Relaxed structures: TaNbWRu

In TaNbWRu, every Ru atom was replaced by Cu or Mo. Each began in the structure of TaNbWRu, and the atoms and the lattice relaxed within its symmetry.

TaNbWRu (P4mm), relaxed in PBEsol (our DFT code):
{"group": "P4mm", "cell": {"a": 3.175, "c": 6.351}, "sites": [["Nb", "1a", 0, 0, 0.9983], ["Ru", "1b", 0.5, 0.5, 0.2515], ["Ta", "1a", 0, 0, 0.4997], ["W", "1b", 0.5, 0.5, 0.7505]]}

TaNbWRu (P4mm), relaxed in WC (Quantum ESPRESSO):
{"group": "P4mm", "cell": {"a": 3.181, "c": 6.364}, "sites": [["Nb", "1a", 0, 0, 0.9984], ["Ru", "1b", 0.5, 0.5, 0.2516], ["Ta", "1a", 0, 0, 0.4995], ["W", "1b", 0.5, 0.5, 0.7505]]}

TaNbWRu (P4mm), relaxed in OFR2 (VASP):
{"group": "P4mm", "cell": {"a": 3.18, "c": 6.366}, "sites": [["Nb", "1a", 0, 0, 0.9983], ["Ru", "1b", 0.5, 0.5, 0.2514], ["Ta", "1a", 0, 0, 0.4998], ["W", "1b", 0.5, 0.5, 0.7505]]}

TaNbWRu (P4mm), relaxed in r2SCAN+SOC (our DFT code):
{"group": "P4mm", "cell": {"a": 3.191, "c": 6.402}, "sites": [["Nb", "1a", 0, 0, 0.9981], ["Ru", "1b", 0.5, 0.5, 0.2519], ["Ta", "1a", 0, 0, 0.4997], ["W", "1b", 0.5, 0.5, 0.7502]]}

TaNbWRu (P4mm), relaxed in HSE06 (our DFT code):
{"group": "P4mm", "cell": {"a": 3.182, "c": 6.389}, "sites": [["Nb", "1a", 0, 0, 0.9977], ["Ru", "1b", 0.5, 0.5, 0.2512], ["Ta", "1a", 0, 0, 0.5], ["W", "1b", 0.5, 0.5, 0.7511]]}

TaNbWRu (P4mm), relaxed in optB88-vdW (SIESTA):
{"group": "P4mm", "cell": {"a": 3.21, "c": 6.419}, "sites": [["Nb", "1a", 0, 0, 0.9975], ["Ru", "1b", 0.5, 0.5, 0.2526], ["Ta", "1a", 0, 0, 0.4998], ["W", "1b", 0.5, 0.5, 0.7501]]}

TaNbWCu (P4mm), relaxed in PBEsol (our DFT code):
{"group": "P4mm", "cell": {"a": 3.24, "c": 5.962}, "sites": [["Cu", "1b", 0.5, 0.5, 0.2519], ["Nb", "1a", 0, 0, 0.0031], ["Ta", "1a", 0, 0, 0.4952], ["W", "1b", 0.5, 0.5, 0.7498]]}

TaNbWCu (P4mm), relaxed in r2SCAN+SOC (our DFT code):
{"group": "P4mm", "cell": {"a": 3.253, "c": 6.031}, "sites": [["Cu", "1b", 0.5, 0.5, 0.2529], ["Nb", "1a", 0, 0, 0.0022], ["Ta", "1a", 0, 0, 0.4956], ["W", "1b", 0.5, 0.5, 0.7494]]}

TaNbWCu (P4mm), relaxed in optB88-vdW (SIESTA):
{"group": "P4mm", "cell": {"a": 3.272, "c": 6.018}, "sites": [["Cu", "1b", 0.5, 0.5, 0.2521], ["Nb", "1a", 0, 0, 0.0033], ["Ta", "1a", 0, 0, 0.4952], ["W", "1b", 0.5, 0.5, 0.7493]]}

TaNbWMo (P4mm), relaxed in WC (Quantum ESPRESSO):
{"group": "P4mm", "cell": {"a": 3.206, "c": 6.419}, "sites": [["Mo", "1b", 0.5, 0.5, 0.2494], ["Nb", "1a", 0, 0, 0.0014], ["Ta", "1a", 0, 0, 0.4987], ["W", "1b", 0.5, 0.5, 0.7505]]}

TaNbWMo (P4mm), relaxed in OFR2 (VASP):
{"group": "P4mm", "cell": {"a": 3.205, "c": 6.42}, "sites": [["Mo", "1b", 0.5, 0.5, 0.2494], ["Nb", "1a", 0, 0, 0.0012], ["Ta", "1a", 0, 0, 0.4989], ["W", "1b", 0.5, 0.5, 0.7505]]}

TaNbWMo (P4mm), relaxed in r2SCAN+SOC (our DFT code):
{"group": "P4mm", "cell": {"a": 3.218, "c": 6.452}, "sites": [["Mo", "1b", 0.5, 0.5, 0.2496], ["Nb", "1a", 0, 0, 0.0013], ["Ta", "1a", 0, 0, 0.4988], ["W", "1b", 0.5, 0.5, 0.7503]]}

TaNbWMo (P4mm), relaxed in HSE06 (our DFT code):
{"group": "P4mm", "cell": {"a": 3.209, "c": 6.437}, "sites": [["Mo", "1b", 0.5, 0.5, 0.2491], ["Nb", "1a", 0, 0, 0.002], ["Ta", "1a", 0, 0, 0.498], ["W", "1b", 0.5, 0.5, 0.751]]}

TaNbWMo (P4mm), relaxed in optB88-vdW (SIESTA):
{"group": "P4mm", "cell": {"a": 3.233, "c": 6.472}, "sites": [["Mo", "1b", 0.5, 0.5, 0.2499], ["Nb", "1a", 0, 0, 0.001], ["Ta", "1a", 0, 0, 0.499], ["W", "1b", 0.5, 0.5, 0.7501]]}
